Crystal record: Ti2TaAl3 (P4/mmm)

Ti2TaAl3 was derived from Ti2TaRu3 (P4/mmm; itself made from TiRu by substitution) by replacing Ru by Al.

The geometry is from LDA (VASP, 450 eV cutoff) under symmetry constraints. Values from the machine-learned potential SevenNet-l3i5 follow a separate relaxation.

Computing times, on virtual CPUs of a shared server
Method | k-points | One run
LDA (VASP) | 12×12×4 | 2.8 min on 1 CPU
SevenNet-l3i5 | n/a | under 1 s on 1 CPU
One run is the wall time to compute the 6-atom cell from scratch, at fixed geometry with those k-points, plus any analysis of its bands, orbitals and charges, which differs between methods.

The cell's proportions changed by 46% as it relaxed. The density of states is a broadened average over interpolated bands, and can be 20% or more from the value at the Fermi level itself.

Method | Formation energy (eV/atom) | Volume per atom (Å³) | Bulk modulus (GPa) | Density of states at E_F (states/eV per atom)
LDA | −0.361 | 15.58 | n/a | 0.70
SevenNet-l3i5 | −0.365 | 16.54 | 125 | n/a

It has no band gap in LDA, and the states at the Fermi level are mainly Ti d.

At 0 K, SevenNet-l3i5 finds a vibration that is very soft or unstable.

data_Ti2TaAl3
_symmetry_space_group_name_H-M 'P4/mmm'
_symmetry_Int_Tables_number 123
_cell_length_a 2.768
_cell_length_b 2.768
_cell_length_c 12.203
_cell_angle_alpha 90
_cell_angle_beta 90
_cell_angle_gamma 90
loop_
_atom_site_label
_atom_site_fract_x
_atom_site_fract_y
_atom_site_fract_z
Ti1 0 0 0.3383
Al1 0.5 0.5 0.171
Al2 0.5 0.5 0.5
Ta1 0 0 0